Relaxed structures: CrIr2

In CrIr2, every Cr atom was replaced by Ti, V, Mn or Nb. Each began in the structure of CrIr2, and the atoms and the lattice relaxed within its symmetry.

CrIr2 (Cmcm), relaxed in PBEsol:
{"group": "Cmcm", "cell": {"a": 2.683, "b": 13.861, "c": 4.237}, "sites": [["Cr", "4c", 0, 0.1112, 0.75], ["Ir", "4c", 0, 0.2234, 0.25], ["Ir", "4c", 0, 0.4445, 0.75]]}

TiIr2 (Cmcm), relaxed in PBEsol:
{"group": "Cmcm", "cell": {"a": 2.796, "b": 14.104, "c": 4.371}, "sites": [["Ir", "4c", 0, 0.229, 0.25], ["Ir", "4c", 0, 0.4388, 0.75], ["Ti", "4c", 0, 0.104, 0.75]]}

VIr2 (Cmcm), relaxed in PBEsol:
{"group": "Cmcm", "cell": {"a": 2.719, "b": 13.962, "c": 4.3}, "sites": [["Ir", "4c", 0, 0.2249, 0.25], ["Ir", "4c", 0, 0.4424, 0.75], ["V", "4c", 0, 0.1095, 0.75]]}

MnIr2 (Cmcm), not the ground state, relaxed in PBEsol (doubtful):
{"group": "Cmcm", "cell": {"a": 2.669, "b": 13.751, "c": 4.213}, "sites": [["Ir", "4c", 0, 0.2233, 0.25], ["Ir", "4c", 0, 0.4453, 0.75], ["Mn", "4c", 0, 0.1107, 0.75]]}

NbIr2 (Cmcm), relaxed in PBEsol:
{"group": "Cmcm", "cell": {"a": 2.802, "b": 14.443, "c": 4.45}, "sites": [["Ir", "4c", 0, 0.2247, 0.25], ["Ir", "4c", 0, 0.4407, 0.75], ["Nb", "4c", 0, 0.1092, 0.75]]}

NbIr2 (Cmcm), held on the lattice of CrIr2, relaxed in r2SCAN:
{"group": "Cmcm", "cell": {"a": 2.693, "b": 13.913, "c": 4.251}, "sites": [["Ir", "4c", 0, 0.2241, 0.25], ["Ir", "4c", 0, 0.4411, 0.75], ["Nb", "4c", 0, 0.1094, 0.75]]}

NbIr2 (Cmcm), held on the lattice of CrIr2, relaxed in PBEsol:
{"group": "Cmcm", "cell": {"a": 2.683, "b": 13.861, "c": 4.237}, "sites": [["Ir", "4c", 0, 0.2235, 0.25], ["Ir", "4c", 0, 0.4414, 0.75], ["Nb", "4c", 0, 0.1097, 0.75]]}
